Relaxed structures: In8AlGaP6Sb4

In In8AlGaP6Sb4, every Sb atom was replaced by As or Bi. Each began in the structure of In8AlGaP6Sb4, and the atoms and the lattice relaxed within its symmetry.

In8AlGaP6Sb4 (C2), relaxed in r2SCAN (VASP):
{"group": "C2", "cell": {"a": 6.076, "b": 30.43, "c": 6.075, "beta": 90.32}, "sites": [["Al", "2b", 0, 0.3135, 0.5], ["Ga", "2a", 0, 0.8115, 0], ["In", "2a", 0, 0.2039, 0], ["In", "2a", 0, 0.4003, 0], ["In", "2a", 0, 0.5886, 0], ["In", "2a", 0, 0.9941, 0], ["In", "2b", 0, 0.0886, 0.5], ["In", "2b", 0, 0.4942, 0.5], ["In", "2b", 0, 0.704, 0.5], ["In", "2b", 0, 0.9003, 0.5], ["P", "4c", 0.2496, 0.8529, 0.2496], ["P", "4c", 0.2499, 0.4474, 0.2501], ["P", "4c", 0.2499, 0.0415, 0.25], ["Sb", "4c", 0.2487, 0.2621, 0.2512], ["Sb", "4c", 0.25, 0.6466, 0.2501]]}

In8AlGaP6As4 (C2), relaxed in PBEsol (VASP):
{"group": "C2", "cell": {"a": 5.871, "b": 29.445, "c": 5.87, "beta": 90.14}, "sites": [["Al", "2b", 0, 0.3044, 0.5], ["As", "4c", 0.2498, 0.2584, 0.2502], ["As", "4c", 0.2498, 0.1509, 0.7498], ["Ga", "2a", 0, 0.804, 0], ["In", "2a", 0, 0.2043, 0], ["In", "2a", 0, 0.3971, 0], ["In", "2a", 0, 0.5972, 0], ["In", "2a", 0, 0.997, 0], ["In", "2b", 0, 0.0971, 0.5], ["In", "2b", 0, 0.4971, 0.5], ["In", "2b", 0, 0.7043, 0.5], ["In", "2b", 0, 0.8971, 0.5], ["P", "4c", 0.2495, 0.8467, 0.2495], ["P", "4c", 0.2498, 0.4471, 0.2502], ["P", "4c", 0.25, 0.0472, 0.2499]]}

In8AlGaP6Bi4 (C2), relaxed in PBEsol (VASP):
{"group": "C2", "cell": {"a": 6.101, "b": 30.919, "c": 6.102, "beta": 90.6}, "sites": [["Al", "2b", 0, 0.3179, 0.5], ["Bi", "4c", 0.2469, 0.2641, 0.2524], ["Bi", "4c", 0.2494, 0.6449, 0.2501], ["Ga", "2a", 0, 0.8152, 0], ["In", "2a", 0, 0.2038, 0], ["In", "2a", 0, 0.4016, 0], ["In", "2a", 0, 0.5842, 0], ["In", "2a", 0, 0.9926, 0], ["In", "2b", 0, 0.0844, 0.5], ["In", "2b", 0, 0.4926, 0.5], ["In", "2b", 0, 0.704, 0.5], ["In", "2b", 0, 0.9016, 0.5], ["P", "4c", 0.2488, 0.8557, 0.2488], ["P", "4c", 0.2498, 0.4475, 0.2501], ["P", "4c", 0.2498, 0.0389, 0.2501]]}

In8AlGaP6Bi4 (C2), held on the lattice of In8AlGaP6Sb4, relaxed in r2SCAN (VASP):
{"group": "C2", "cell": {"a": 6.075, "b": 30.438, "c": 6.075, "beta": 90.33}, "sites": [["Al", "2b", 0, 0.3178, 0.5], ["Bi", "4c", 0.2468, 0.2642, 0.2532], ["Bi", "4c", 0.2487, 0.6449, 0.2487], ["Ga", "2a", 0, 0.815, 0], ["In", "2a", 0, 0.2041, 0], ["In", "2a", 0, 0.4015, 0], ["In", "2a", 0, 0.5842, 0], ["In", "2a", 0, 0.9927, 0], ["In", "2b", 0, 0.0851, 0.5], ["In", "2b", 0, 0.4928, 0.5], ["In", "2b", 0, 0.7041, 0.5], ["In", "2b", 0, 0.9016, 0.5], ["P", "4c", 0.2492, 0.8553, 0.2493], ["P", "4c", 0.2492, 0.0389, 0.2506], ["P", "4c", 0.2496, 0.4474, 0.25]]}

In8AlGaP6Bi4 (C2), held on the lattice of In8AlGaP6Sb4, relaxed in PBEsol (VASP):
{"group": "C2", "cell": {"a": 6.048, "b": 30.322, "c": 6.049, "beta": 90.42}, "sites": [["Al", "2b", 0, 0.3183, 0.5], ["Bi", "4c", 0.246, 0.2642, 0.2527], ["Bi", "4c", 0.2488, 0.6448, 0.2501], ["Ga", "2a", 0, 0.8151, 0], ["In", "2a", 0, 0.2038, 0], ["In", "2a", 0, 0.4015, 0], ["In", "2a", 0, 0.5841, 0], ["In", "2a", 0, 0.9925, 0], ["In", "2b", 0, 0.0845, 0.5], ["In", "2b", 0, 0.4927, 0.5], ["In", "2b", 0, 0.7043, 0.5], ["In", "2b", 0, 0.9016, 0.5], ["P", "4c", 0.248, 0.8555, 0.2483], ["P", "4c", 0.2495, 0.0388, 0.2501], ["P", "4c", 0.2495, 0.4474, 0.2503]]}
